Relaxed structures: AlAs

One point defect at a time was put into AlAs: Al vacancy; Al interstitial. The perfect cell has 32 atoms. Its lattice was held, and the atoms relaxed.

A neutral Al vacancy in AlAs (Pa-3), 32-atom cell, relaxed in PBEsol (GPAW):
{"group": "R3", "cell": {"a": 9.829, "c": 24.076}, "sites": [["Al", "3a", 0, 0, 0.3295], ["Al", "3a", 0, 0, 0.6711], ["Al", "3a", 0, 0, 0.8298], ["Al", "9b", 0.0396, 0.7589, 0.9387], ["Al", "9b", 0.0407, 0.7702, 0.4473], ["Al", "9b", 0.1044, 0.3861, 0.7239], ["Al", "9b", 0.114, 0.3876, 0.2238], ["As", "3a", 0, 0, 0.0543], ["As", "3a", 0, 0, 0.4306], ["As", "3a", 0, 0, 0.57], ["As", "3a", 0, 0, 0.9457], ["As", "9b", 0.0099, 0.7739, 0.1856], ["As", "9b", 0.0102, 0.754, 0.6905], ["As", "9b", 0.0923, 0.4063, 0.4795], ["As", "9b", 0.0954, 0.4048, 0.9766]]}

A neutral Al interstitial in AlAs (Pa-3), 32-atom cell, relaxed in PBEsol (GPAW):
33
Lattice="6.95 0 6.95 0 6.95 6.95 -6.95 -6.95 0" pbc="T T T"
As -5.766 -5.722 1.204
Al 1.152 -0.855 2.476
Al -4.463 -4.136 2.63
As -0.918 -2.253 2.566
Al -2.703 -2.763 4.216
As 2.511 -0.847 4.507
As 0.823 2.568 4.486
Al -1.263 1.205 4.656
As -4.397 -1 4.798
As -1.076 -1.055 5.775
Al 2.349 1.236 5.838
As -2.355 -4.625 5.932
Al 1.119 -2.229 5.924
Al -4.538 1.174 6.026
Al 0.886 4.558 5.958
As -2.556 2.682 6.097
Al -2.59 -2.462 7.161
As 0.926 1.105 7.9
Al -1.044 -4.726 8.112
As 2.269 -2.134 8.121
Al 4.47 -1.01 8.116
Al -1.056 2.681 8.12
As 2.166 4.381 8.064
Al -1.132 -0.303 8.154
As -1.113 -2.5 9.324
As 4.348 1.036 9.536
As -2.481 1.189 9.501
Al 2.274 2.385 9.514
Al 0.986 -0.804 9.817
Al -0.751 0.866 11.23
Al 4.538 4.677 11.508
As 0.997 2.583 11.587
As 5.891 6.077 12.993
